Relaxed structures: Hf3NbC2Si2

One point defect at a time was put into Hf3NbC2Si2: Hf-on-Nb antisite; Nb-on-Hf antisite (site 1 of 3). The perfect cell has 32 atoms. Its lattice was held, and the atoms relaxed.

Hf3NbC2Si2 (P3m1), relaxed in OFR2 (VASP):
{"group": "P3m1", "cell": {"a": 3.237, "c": 13.094}, "sites": [["C", "1b", "1/3", "2/3", 0.0017], ["C", "1b", "1/3", "2/3", 0.4954], ["Hf", "1a", 0, 0, 0.0995], ["Hf", "1c", "2/3", "1/3", 0.5915], ["Hf", "1c", "2/3", "1/3", 0.9055], ["Nb", "1a", 0, 0, 0.4028], ["Si", "1a", 0, 0, 0.7484], ["Si", "1c", "2/3", "1/3", 0.2553]]}

A neutral Hf-on-Nb antisite in Hf3NbC2Si2 (P3m1), 32-atom cell, relaxed in r2SCAN (our DFT code):
{"group": "P3m1", "cell": {"a": 6.499, "c": 13.142}, "sites": [["C", "1b", "1/3", "2/3", 0.5036], ["C", "1b", "1/3", "2/3", 0.9998], ["C", "3d", 0.3327, 0.1664, 0.5032], ["C", "3d", 0.3341, 0.1671, 0.9984], ["Hf", "1a", 0, 0, 0.0948], ["Hf", "1a", 0, 0, 0.4073], ["Hf", "1c", "2/3", "1/3", 0.6012], ["Hf", "1c", "2/3", "1/3", 0.8984], ["Hf", "3d", 0.1665, 0.3331, 0.9025], ["Hf", "3d", 0.5002, 0.0003, 0.4076], ["Hf", "3d", 0.5003, 0.0006, 0.0948], ["Nb", "3d", 0.1664, 0.3328, 0.5956], ["Si", "1a", 0, 0, 0.7434], ["Si", "1c", "2/3", "1/3", 0.2514], ["Si", "3d", 0.0188, 0.5094, 0.7469], ["Si", "3d", 0.1666, 0.3333, 0.2511]]}

A neutral Hf-on-Nb antisite in Hf3NbC2Si2 (P3m1), 32-atom cell, relaxed in PBEsol (GPAW):
{"group": "P3m1", "cell": {"a": 6.44, "c": 13.174}, "sites": [["C", "1c", "2/3", "1/3", 0.5047], ["C", "1c", "2/3", "1/3", 0.9992], ["C", "3d", 0.1662, 0.3325, 0.9982], ["C", "3d", 0.1676, 0.3352, 0.5039], ["Hf", "1a", 0, 0, 0.6008], ["Hf", "1a", 0, 0, 0.8989], ["Hf", "1b", "1/3", "2/3", 0.0944], ["Hf", "1b", "1/3", "2/3", 0.4073], ["Hf", "3d", 0.0003, 0.5002, 0.9027], ["Hf", "3d", 0.3329, 0.1664, 0.0945], ["Hf", "3d", 0.3331, 0.1666, 0.4081], ["Nb", "3d", 0.0007, 0.5003, 0.5949], ["Si", "1a", 0, 0, 0.2512], ["Si", "1b", "1/3", "2/3", 0.7436], ["Si", "3d", 0.3509, 0.1754, 0.7467], ["Si", "3d", 0.5002, 0.0005, 0.2509]]}

A neutral Hf-on-Nb antisite in Hf3NbC2Si2 (P3m1), 32-atom cell, relaxed in OFR2 (VASP):
{"group": "P3m1", "cell": {"a": 6.473, "c": 13.094}, "sites": [["C", "1b", "1/3", "2/3", 0.5037], ["C", "1b", "1/3", "2/3", 0.9997], ["C", "3d", 0.3328, 0.1664, 0.5032], ["C", "3d", 0.3342, 0.1671, 0.9984], ["Hf", "1a", 0, 0, 0.0949], ["Hf", "1a", 0, 0, 0.4072], ["Hf", "1c", "2/3", "1/3", 0.6011], ["Hf", "1c", "2/3", "1/3", 0.8985], ["Hf", "3d", 0.1665, 0.3331, 0.9024], ["Hf", "3d", 0.5001, 0.0003, 0.4076], ["Hf", "3d", 0.5003, 0.0005, 0.0949], ["Nb", "3d", 0.1664, 0.3327, 0.5958], ["Si", "1a", 0, 0, 0.7434], ["Si", "1c", "2/3", "1/3", 0.2513], ["Si", "3d", 0.0176, 0.5088, 0.7468], ["Si", "3d", 0.1667, 0.3335, 0.2511]]}

A neutral Nb-on-Hf antisite (site 1 of 3) in Hf3NbC2Si2 (P3m1), 32-atom cell, relaxed in r2SCAN (our DFT code):
{"group": "P3m1", "cell": {"a": 6.499, "c": 13.142}, "sites": [["C", "1b", "1/3", "2/3", 0.5032], ["C", "1b", "1/3", "2/3", 0], ["C", "3d", 0.3344, 0.1672, 0.5037], ["C", "3d", 0.3347, 0.1673, 0.9983], ["Hf", "1a", 0, 0, 0.0917], ["Hf", "1c", "2/3", "1/3", 0.9008], ["Hf", "3d", 0.0007, 0.5003, 0.407], ["Hf", "3d", 0.167, 0.334, 0.9008], ["Hf", "3d", 0.5002, 0.0003, 0.0963], ["Nb", "1a", 0, 0, 0.4129], ["Nb", "1c", "2/3", "1/3", 0.5954], ["Nb", "3d", 0.1661, 0.3322, 0.596], ["Si", "1a", 0, 0, 0.7444], ["Si", "1c", "2/3", "1/3", 0.2512], ["Si", "3d", 0.1561, 0.3123, 0.2543], ["Si", "3d", 0.5007, 0.0013, 0.7436]]}

A neutral Nb-on-Hf antisite (site 1 of 3) in Hf3NbC2Si2 (P3m1), 32-atom cell, relaxed in PBEsol (GPAW):
{"group": "P3m1", "cell": {"a": 6.44, "c": 13.174}, "sites": [["C", "1b", "1/3", "2/3", 0.5045], ["C", "1b", "1/3", "2/3", 0.9993], ["C", "3d", 0.3329, 0.1664, 0.5043], ["C", "3d", 0.3346, 0.1673, 0.9981], ["Hf", "1a", 0, 0, 0.0918], ["Hf", "1c", "2/3", "1/3", 0.901], ["Hf", "3d", 0.0008, 0.5004, 0.4076], ["Hf", "3d", 0.167, 0.3339, 0.9009], ["Hf", "3d", 0.5, 0.0001, 0.0959], ["Nb", "1a", 0, 0, 0.4138], ["Nb", "1c", "2/3", "1/3", 0.5944], ["Nb", "3d", 0.1663, 0.3325, 0.5954], ["Si", "1a", 0, 0, 0.7439], ["Si", "1c", "2/3", "1/3", 0.2514], ["Si", "3d", 0.1571, 0.3141, 0.2544], ["Si", "3d", 0.5011, 0.0021, 0.7433]]}

A neutral Nb-on-Hf antisite (site 1 of 3) in Hf3NbC2Si2 (P3m1), 32-atom cell, relaxed in OFR2 (VASP):
{"group": "P3m1", "cell": {"a": 6.473, "c": 13.094}, "sites": [["C", "1b", "1/3", "2/3", 0.5034], ["C", "1b", "1/3", "2/3", 0.9998], ["C", "3d", 0.3343, 0.1672, 0.5037], ["C", "3d", 0.3346, 0.1673, 0.9983], ["Hf", "1a", 0, 0, 0.0921], ["Hf", "1c", "2/3", "1/3", 0.9007], ["Hf", "3d", 0.0007, 0.5004, 0.4071], ["Hf", "3d", 0.167, 0.3339, 0.9007], ["Hf", "3d", 0.5001, 0.0003, 0.0963], ["Nb", "1a", 0, 0, 0.4125], ["Nb", "1c", "2/3", "1/3", 0.5956], ["Nb", "3d", 0.1661, 0.3322, 0.5961], ["Si", "1a", 0, 0, 0.7443], ["Si", "1c", "2/3", "1/3", 0.2513], ["Si", "3d", 0.1569, 0.3139, 0.2543], ["Si", "3d", 0.5006, 0.0013, 0.7436]]}
